Relaxed structures: La2Cu3Si

Films of La2Cu3Si with (10-10) faces were cut to different thicknesses. Each has the bulk's composition, and bare surfaces. Indices refer to the conventional cell of the ordered crystal (P63/mmc). The in-plane lattice was held at the bulk's, and all atoms relaxed.

La2Cu3Si (P63/mmc), relaxed in r2SCAN+rVV10:
{"group": "P6_3/mmc", "cell": {"a": 5.537, "c": 8.195}, "sites": [["Cu", "6h", 0.1571, 0.3141, 0.75], ["La", "4f", "1/3", "2/3", 0.0528], ["Si", "2a", 0, 0, 0]]}

The (10-10) surface of La2Cu3Si (P63/mmc), 4.8 Å film, relaxed in r2SCAN:
12
Lattice="5.572 0 0 0 8.2319 0 0 0 16.1669" pbc="T T F"
La 0 0.289 6.338
La 0 3.827 6.338
Cu 2.786 2.058 6.609
Cu 1.331 6.174 7.597
Cu 4.241 6.174 7.597
Si 2.786 0 8.083
Si 2.786 4.116 8.083
Cu 1.331 2.058 8.57
Cu 4.241 2.058 8.57
Cu 2.786 6.174 9.558
La 0 4.405 9.829
La 0 7.943 9.829

The (10-10) surface of La2Cu3Si (P63/mmc), 4.8 Å film, relaxed in PBEsol:
12
Lattice="5.4855 0 0 0 8.1505 0 0 0 16.1669" pbc="T T F"
La 0 0.301 6.366
La 0 3.774 6.366
Cu 2.743 2.038 6.616
Cu 1.311 6.113 7.573
Cu 4.174 6.113 7.573
Si 2.743 0 8.083
Si 2.743 4.075 8.083
Cu 1.311 2.038 8.593
Cu 4.174 2.038 8.593
Cu 2.743 6.113 9.551
La 0 4.377 9.801
La 0 7.849 9.801

The (10-10) surface of La2Cu3Si (P63/mmc), 4.8 Å film, relaxed in r2SCAN+rVV10:
12
Lattice="5.5359 0 0 0 8.1955 0 0 0 16.1669" pbc="T T F"
La 0 0.287 6.333
La 0 3.811 6.333
Cu 2.768 2.049 6.607
Cu 1.326 6.147 7.593
Cu 4.21 6.147 7.593
Si 2.768 0 8.083
Si 2.768 4.098 8.083
Cu 1.326 2.049 8.574
Cu 4.21 2.049 8.574
Cu 2.768 6.147 9.56
La 0 4.385 9.834
La 0 7.909 9.834

The (10-10) surface of La2Cu3Si (P63/mmc), 9.5 Å film, relaxed in r2SCAN:
24
Lattice="5.572 0 0 0 8.2319 0 0 0 20.9171" pbc="T T F"
La 0 0.35 6.318
La 0 3.766 6.318
Cu 2.786 2.058 6.746
Cu 1.447 6.174 7.439
Cu 4.125 6.174 7.439
Si 2.786 4.149 8.021
Si 2.786 8.199 8.021
Cu 1.391 2.058 8.788
Cu 4.181 2.058 8.788
Cu 2.786 6.174 9.648
La 0 4.522 9.654
La 0 7.825 9.654
La 2.786 0.406 11.263
Cu 0 2.058 11.269
La 2.786 3.709 11.263
Cu 1.395 6.174 12.129
Cu 4.177 6.174 12.129
Si 0 0.033 12.896
Si 0 4.083 12.896
Cu 1.339 2.058 13.478
Cu 4.233 2.058 13.478
Cu 0 6.174 14.171
La 2.786 4.466 14.599
La 2.786 7.882 14.599

The (10-10) surface of La2Cu3Si (P63/mmc), 9.5 Å film, relaxed in PBEsol:
24
Lattice="5.4855 0 0 0 8.1505 0 0 0 20.9171" pbc="T T F"
La 0 0.392 6.399
La 0 3.683 6.399
Cu 2.743 2.038 6.813
Cu 1.4 6.113 7.453
Cu 4.086 6.113 7.453
Si 2.743 4.109 8.046
Si 2.743 8.117 8.046
Cu 1.35 2.038 8.844
Cu 4.136 2.038 8.844
La 0 4.507 9.67
Cu 2.743 6.113 9.66
La 0 7.719 9.67
La 2.743 0.431 11.247
La 2.743 3.644 11.247
Cu 0 2.038 11.257
Cu 1.393 6.113 12.074
Cu 4.093 6.113 12.074
Si 0 0.034 12.871
Si 0 4.041 12.871
Cu 1.343 2.038 13.464
Cu 4.142 2.038 13.464
Cu 0 6.113 14.104
La 2.743 4.468 14.518
La 2.743 7.758 14.518

The (10-10) surface of La2Cu3Si (P63/mmc), 9.5 Å film, relaxed in r2SCAN+rVV10:
24
Lattice="5.5359 0 0 0 8.1955 0 0 0 20.9171" pbc="T T F"
La 0 0.349 6.322
La 0 3.749 6.322
Cu 2.768 2.049 6.747
Cu 1.432 6.147 7.45
Cu 4.104 6.147 7.45
Si 2.768 4.128 8.029
Si 2.768 8.165 8.029
Cu 1.378 2.049 8.79
Cu 4.158 2.049 8.79
La 0 4.509 9.662
Cu 2.768 6.147 9.654
La 0 7.784 9.662
La 2.768 0.411 11.256
Cu 0 2.049 11.263
La 2.768 3.687 11.256
Cu 1.39 6.147 12.127
Cu 4.146 6.147 12.127
Si 0 0.03 12.888
Si 0 4.067 12.888
Cu 1.336 2.049 13.468
Cu 4.2 2.049 13.468
Cu 0 6.147 14.17
La 2.768 4.447 14.596
La 2.768 7.846 14.596

The (10-10) surface of La2Cu3Si (P63/mmc), 14.3 Å film, relaxed in r2SCAN:
36
Lattice="5.572 0 0 0 8.2319 0 0 0 25.6674" pbc="T T F"
La 0 0.335 6.279
La 0 3.781 6.279
Cu 2.786 2.058 6.585
Cu 1.458 6.174 7.453
Cu 4.114 6.174 7.453
Si 2.786 4.136 7.963
Si 2.786 8.211 7.963
Cu 1.419 2.058 8.656
Cu 4.153 2.058 8.656
La 0 4.476 9.621
La 0 7.872 9.621
Cu 2.786 6.174 9.663
La 2.786 0.471 11.209
La 2.786 3.645 11.209
Cu 0 2.058 11.415
Cu 1.328 6.174 12.031
Cu 4.244 6.174 12.031
Si 0 0 12.834
Si 0 4.116 12.834
Cu 1.328 2.058 13.636
Cu 4.244 2.058 13.636
Cu 0 6.174 14.253
La 2.786 4.587 14.458
La 2.786 7.761 14.458
La 0 0.36 16.046
Cu 2.786 2.058 16.005
La 0 3.756 16.046
Cu 1.419 6.174 17.012
Cu 4.153 6.174 17.012
Si 2.786 0.021 17.704
Si 2.786 4.095 17.704
Cu 1.458 2.058 18.215
Cu 4.114 2.058 18.215
Cu 2.786 6.174 19.083
La 0 4.451 19.389
La 0 7.897 19.389

The (10-10) surface of La2Cu3Si (P63/mmc), 14.3 Å film, relaxed in PBEsol:
36
Lattice="5.4855 0 0 0 8.1505 0 0 0 25.6674" pbc="T T F"
La 0 0.356 6.404
La 0 3.719 6.404
Cu 2.743 2.038 6.738
Cu 1.414 6.113 7.494
Cu 4.071 6.113 7.494
Si 2.743 4.096 8.038
Si 2.743 8.13 8.038
Cu 1.351 2.038 8.787
Cu 4.134 2.038 8.787
La 0 4.481 9.679
Cu 2.743 6.113 9.706
La 0 7.745 9.679
La 2.743 0.496 11.239
La 2.743 3.579 11.239
Cu 0 2.038 11.368
Cu 1.326 6.113 12.056
Cu 4.16 6.113 12.056
Si 0 0 12.834
Si 0 4.075 12.834
Cu 1.326 2.038 13.612
Cu 4.16 2.038 13.612
Cu 0 6.113 14.299
La 2.743 4.572 14.428
La 2.743 7.654 14.428
La 0 0.406 15.988
Cu 2.743 2.038 15.962
La 0 3.669 15.988
Cu 1.351 6.113 16.881
Cu 4.134 6.113 16.881
Si 2.743 0.02 17.629
Si 2.743 4.055 17.629
Cu 1.414 2.038 18.173
Cu 4.071 2.038 18.173
Cu 2.743 6.113 18.93
La 0 4.432 19.263
La 0 7.794 19.263

The (10-10) surface of La2Cu3Si (P63/mmc), 14.3 Å film, relaxed in r2SCAN+rVV10:
36
Lattice="5.5359 0 0 0 8.1955 0 0 0 25.6674" pbc="T T F"
La 0 0.333 6.296
La 0 3.764 6.296
Cu 2.768 2.049 6.621
Cu 1.441 6.147 7.467
Cu 4.095 6.147 7.467
Si 2.768 4.117 7.985
Si 2.768 8.176 7.985
Cu 1.399 2.049 8.687
Cu 4.137 2.049 8.687
La 0 4.469 9.64
La 0 7.824 9.64
Cu 2.768 6.147 9.675
La 2.768 0.478 11.217
La 2.768 3.62 11.217
Cu 0 2.049 11.405
Cu 1.327 6.147 12.04
Cu 4.209 6.147 12.04
Si 0 0 12.834
Si 0 4.098 12.834
Cu 1.327 2.049 13.627
Cu 4.209 2.049 13.627
Cu 0 6.147 14.262
La 2.768 4.576 14.45
La 2.768 7.717 14.45
La 0 0.371 16.028
Cu 2.768 2.049 15.992
La 0 3.727 16.028
Cu 1.399 6.147 16.981
Cu 4.137 6.147 16.981
Si 2.768 0.019 17.682
Si 2.768 4.079 17.682
Cu 1.441 2.049 18.2
Cu 4.095 2.049 18.2
Cu 2.768 6.147 19.046
La 0 4.431 19.371
La 0 7.862 19.371
